Hexagonal TmVSi3 from first principles

The starting structure is that of PrCrGe3 (P63/mmc), with Pr replaced by Tm, Cr replaced by V, and Ge replaced by Si.

VASP relaxed the atoms and the lattice in PBE, with PBE PAW potentials (Si, V_pv, Tm_3), a 520 eV cutoff, Gaussian smearing of 0.1 eV and 5×5×5 k-points along the computed cell's own vectors. The spins are collinear and spin–orbit coupling is left out, so no moment has an orbital part. An atom's moment is the part within a sphere round it, so the atoms' moments needn't add up to the cell's.

Computing times, on virtual CPUs of a shared Intel Xeon server
Method | k-points | Work | Runs | Total CPU time
PBE (VASP) | 5×5×5 | 1 cell of 10 atoms, relaxed | 6 | 95 min
A total includes any relaxation, mostly from another method's geometry, and further runs for band edges, spin states, other properties or references, whose cells and meshes can differ.

The 4f electrons of Tm are frozen in the core, as in Tm³⁺, so no computed moment includes theirs. By Hund's rules the free ion has 7 μB, from spin and orbit together, and a crystal's field can lower that. The PBE formation energy is against the pure elements, each relaxed by the same method, and has no fitted corrections. In a test on known compounds, such values lay typically 0.05 eV per atom from measured enthalpies, and over 0.18 in one case of ten. It doesn't show whether the crystal is stable against other compounds.

The crystal is hexagonal, P63/mmc (No. 194), with a = 5.958 Å, c = 5.408 Å. These and the sites are of the conventional cell, and the computed one has 10 atoms.

Element | Site | Position | Spin moment in PBE, without the 4f electrons of Tm (μB)
Si | 6h | 0.1994, 0.3988, 1/4 | 0.00
V | 2a | 0, 0, 0 | 0.00
Tm | 2d | 2/3, 1/3, 1/4 | 0.00

Net spin moment of the 10-atom cell, without the 4f electrons of Tm: PBE gives 0.00 μB
Formation energy: PBE gives −0.503 eV/atom
Volume: PBE gives 16.63 Å³ per atom

In PBE the state given has no atom with a moment of 0.1 μB or more, and no gap or one of under 0.1 eV. Its spins started with sizes of 2.5 μB on V. The crystal was first relaxed from a start with parallel spins, and two other patterns of signs were then tried at that geometry. Both ended with much the same moments as the first. An order that wasn't tried may lie lower. The relaxation kept the symmetry of the atoms and their starting spins. Any distortions of under 0.02 Å were then averaged out.